Relaxed structures: WMoN2

A uniaxial stress strained WMoN2 along [0001]. Positive strain is tensile. The atoms and the rest of the lattice relaxed, so that the only stress is the imposed one.

WMoN2 (P3m1), +0.75% uniaxial strain along [0001], relaxed in PBEsol:
{"group": "P3m1", "cell": {"a": 2.895, "c": 6.358}, "sites": [["Mo", "1a", 0, 0, 0.8455], ["N", "1a", 0, 0, 0.5313], ["N", "1c", "2/3", "1/3", 0.0311], ["W", "1c", "2/3", "1/3", 0.3421]]}

WMoN2 (P3m1), +1.5% uniaxial strain along [0001], relaxed in PBEsol:
{"group": "P3m1", "cell": {"a": 2.887, "c": 6.405}, "sites": [["Mo", "1a", 0, 0, 0.8451], ["N", "1a", 0, 0, 0.5314], ["N", "1c", "2/3", "1/3", 0.0316], ["W", "1c", "2/3", "1/3", 0.3418]]}

WMoN2 (P3m1), +2.25% uniaxial strain along [0001], relaxed in PBEsol:
{"group": "P3m1", "cell": {"a": 2.879, "c": 6.452}, "sites": [["Mo", "1a", 0, 0, 0.8449], ["N", "1a", 0, 0, 0.5315], ["N", "1c", "2/3", "1/3", 0.032], ["W", "1c", "2/3", "1/3", 0.3416]]}

WMoN2 (P3m1), +2.25% uniaxial strain along [0001], other dimensions held, relaxed in PBEsol:
{"group": "P3m1", "cell": {"a": 2.904, "c": 6.452}, "sites": [["Mo", "1a", 0, 0, 0.8456], ["N", "1a", 0, 0, 0.5308], ["N", "1c", "2/3", "1/3", 0.0316], ["W", "1c", "2/3", "1/3", 0.342]]}
